Trigonal Al3GaS6 from first principles

Al3GaS6 was modelled from In3GaO6 (R3; itself made from In2O3 by substitution) by replacing In by Al, then replacing O by S.

Method
Structure relaxed by PBEsol in the program Quantum ESPRESSO. Also run on that structure: the hybrid PBE0@PBE (GPAW). Relaxed separately: the machine-learned potential MACE-MPA-0.

Computing times, on virtual CPUs of a shared server
Method | k-points | One run
PBEsol (Quantum ESPRESSO) | 5×5×5 | 2.8 min on 2 CPUs
r2SCAN (VASP) | 5×5×5 | not given
PBE0@PBE (GPAW) | 3×3×3 | not given
MACE-MPA-0 | n/a | under 1 s on 1 CPU
One run is the wall time to compute the 10-atom cell from scratch, at fixed geometry with those k-points, plus any analysis of its bands, orbitals and charges, which differs between methods.

The PBE0@PBE k-mesh misses a band edge, which was reached by a step of 0.21 eV along the PBEsol bands. The formation energy's elemental references include the S8 molecule.

Structure
The crystal is trigonal (R3). Its primitive cell in JSON:
{"lattice_angstrom": [[3.025, 1.7465, 5.4562], [-3.025, 1.7465, 5.4562], [0.0, -3.493, 5.4562]], "species": ["S", "S", "S", "S", "S", "S", "Ga", "Al", "Al", "Al"], "fractional": [[0.0552, 0.7492, 0.4415], [0.7492, 0.4415, 0.0552], [0.4415, 0.0552, 0.7492], [0.9436, 0.2572, 0.5474], [0.5474, 0.9436, 0.2572], [0.2572, 0.5474, 0.9436], [0.8545, 0.8545, 0.8545], [0.6531, 0.6531, 0.6531], [0.3492, 0.3492, 0.3492], [0.1491, 0.1491, 0.1491]]}

Properties
Band gap (eV): PBEsol gives 1.84, PBE0@PBE gives 3.50
Formation energy (eV/atom): PBEsol gives −0.974, MACE-MPA-0 gives −0.873
Volume per atom (Å³): PBEsol gives 17.30, MACE-MPA-0 gives 17.90
Bulk modulus (GPa): MACE-MPA-0 gives 94

In PBEsol the gap is indirect; the valence edge is mainly S p; the conduction edge is mainly Ga s and S p.

Stability
At 0 K, MACE-MPA-0 finds no imaginary vibration in a supercell of 80 atoms.